Relaxed structures: Ni2AgIn

In Ni2AgIn, one Ag atom in 9 (site 2 of 3) was replaced by Cu or Hg. All runs used one cell of 36 atoms, in which the atoms and the lattice relaxed.

Ni2AgIn (P-6m2), relaxed in r2SCAN:
{"group": "P-6m2", "cell": {"a": 5.055, "c": 8.858}, "sites": [["Ag", "1c", "1/3", "2/3", 0], ["Ag", "1e", "2/3", "1/3", 0], ["Ag", "1f", "2/3", "1/3", 0.5], ["In", "1d", "1/3", "2/3", 0.5], ["In", "2g", 0, 0, 0.2224], ["Ni", "6n", 0.0002, 0.5001, 0.2528]]}

Ni2AgIn (P-6m2), relaxed in PBEsol:
{"group": "P-6m2", "cell": {"a": 5.013, "c": 8.815}, "sites": [["Ag", "1c", "1/3", "2/3", 0], ["Ag", "1e", "2/3", "1/3", 0], ["Ag", "1f", "2/3", "1/3", 0.5], ["In", "1d", "1/3", "2/3", 0.5], ["In", "2g", 0, 0, 0.2077], ["Ni", "6n", 0.5002, 0.0003, 0.2529]]}

Ni2AgIn (P-6m2), relaxed in HSE06:
{"group": "P-6m2", "cell": {"a": 5.064, "c": 8.921}, "sites": [["Ag", "1c", "1/3", "2/3", 0], ["Ag", "1e", "2/3", "1/3", 0], ["Ag", "1f", "2/3", "1/3", 0.5], ["In", "1d", "1/3", "2/3", 0.5], ["In", "2g", 0, 0, 0.2209], ["Ni", "6n", 0.0013, 0.5006, 0.2539]]}

Ni2AgIn (P-6m2), relaxed in HSEsol:
{"group": "P-6m2", "cell": {"a": 4.995, "c": 8.801}, "sites": [["Ag", "1c", "1/3", "2/3", 0], ["Ag", "1e", "2/3", "1/3", 0], ["Ag", "1f", "2/3", "1/3", 0.5], ["In", "1d", "1/3", "2/3", 0.5], ["In", "2g", 0, 0, 0.2155], ["Ni", "6n", 0.0009, 0.5004, 0.2537]]}

Cu substituting for Ag (site 2 of 3) in Ni2AgIn (P-6m2), 1 in 9, relaxed in r2SCAN:
{"group": "P-62m", "cell": {"a": 8.753, "c": 8.78}, "sites": [["Ag", "2c", "1/3", "2/3", 0], ["Ag", "3f", 0, 0.6719, 0], ["Ag", "3g", 0, 0.6719, 0.5], ["Cu", "1a", 0, 0, 0], ["In", "1b", 0, 0, 0.5], ["In", "2d", "1/3", "2/3", 0.5], ["In", "6i", 0, 0.334, 0.2201], ["Ni", "6i", 0, 0.8374, 0.2455], ["Ni", "12l", 0.1662, 0.6672, 0.2528]]}

Cu substituting for Ag (site 2 of 3) in Ni2AgIn (P-6m2), 1 in 9, relaxed in PBEsol:
{"group": "P-62m", "cell": {"a": 8.678, "c": 8.746}, "sites": [["Ag", "2c", "1/3", "2/3", 0], ["Ag", "3f", 0, 0.3282, 0], ["Ag", "3g", 0, 0.3287, 0.5], ["Cu", "1a", 0, 0, 0], ["In", "1b", 0, 0, 0.5], ["In", "2d", "1/3", "2/3", 0.5], ["In", "6i", 0, 0.6658, 0.2055], ["Ni", "6i", 0, 0.1632, 0.2464], ["Ni", "12l", 0.166, 0.4988, 0.253]]}

Cu substituting for Ag (site 2 of 3) in Ni2AgIn (P-6m2), 1 in 9, relaxed in HSE06:
{"group": "P-62m", "cell": {"a": 8.766, "c": 8.848}, "sites": [["Ag", "2c", "1/3", "2/3", 0], ["Ag", "3f", 0, 0.3276, 0], ["Ag", "3g", 0, 0.3292, 0.5], ["Cu", "1a", 0, 0, 0], ["In", "1b", 0, 0, 0.5], ["In", "2d", "1/3", "2/3", 0.5], ["In", "6i", 0, 0.6661, 0.2181], ["Ni", "6i", 0, 0.1628, 0.2479], ["Ni", "12l", 0.1669, 0.4998, 0.2538]]}

Hg substituting for Ag (site 2 of 3) in Ni2AgIn (P-6m2), 1 in 9, relaxed in r2SCAN:
{"group": "P-62m", "cell": {"a": 8.801, "c": 8.827}, "sites": [["Ag", "2c", "1/3", "2/3", 0], ["Ag", "3f", 0, 0.3435, 0], ["Ag", "3g", 0, 0.3318, 0.5], ["Hg", "1a", 0, 0, 0], ["In", "1b", 0, 0, 0.5], ["In", "2d", "1/3", "2/3", 0.5], ["In", "6i", 0, 0.6657, 0.2336], ["Ni", "6i", 0, 0.1676, 0.2503], ["Ni", "12l", 0.1672, 0.5003, 0.2534]]}

Hg substituting for Ag (site 2 of 3) in Ni2AgIn (P-6m2), 1 in 9, relaxed in PBEsol:
{"group": "P-62m", "cell": {"a": 8.748, "c": 8.764}, "sites": [["Ag", "2c", "1/3", "2/3", 0], ["Ag", "3f", 0, 0.3426, 0], ["Ag", "3g", 0, 0.3324, 0.5], ["Hg", "1a", 0, 0, 0], ["In", "1b", 0, 0, 0.5], ["In", "2d", "1/3", "2/3", 0.5], ["In", "6i", 0, 0.6656, 0.226], ["Ni", "6i", 0, 0.1679, 0.2504], ["Ni", "12l", 0.167, 0.5001, 0.2529]]}

Hg substituting for Ag (site 2 of 3) in Ni2AgIn (P-6m2), 1 in 9, relaxed in HSE06:
{"group": "P-62m", "cell": {"a": 8.82, "c": 8.878}, "sites": [["Ag", "2c", "1/3", "2/3", 0], ["Ag", "3f", 0, 0.6573, 0], ["Ag", "3g", 0, 0.669, 0.5], ["Hg", "1a", 0, 0, 0], ["In", "1b", 0, 0, 0.5], ["In", "2d", "1/3", "2/3", 0.5], ["In", "6i", 0, 0.3344, 0.2328], ["Ni", "6i", 0, 0.8335, 0.2507], ["Ni", "12l", 0.1677, 0.6668, 0.2547]]}

Hg substituting for Ag (site 2 of 3) in Ni2AgIn (P-6m2), 1 in 9, relaxed in HSEsol:
{"group": "P-62m", "cell": {"a": 8.706, "c": 8.757}, "sites": [["Ag", "2c", "1/3", "2/3", 0], ["Ag", "3f", 0, 0.3424, 0], ["Ag", "3g", 0, 0.3314, 0.5], ["Hg", "1a", 0, 0, 0], ["In", "1b", 0, 0, 0.5], ["In", "2d", "1/3", "2/3", 0.5], ["In", "6i", 0, 0.6656, 0.2295], ["Ni", "6i", 0, 0.1669, 0.2506], ["Ni", "12l", 0.1675, 0.5007, 0.2542]]}
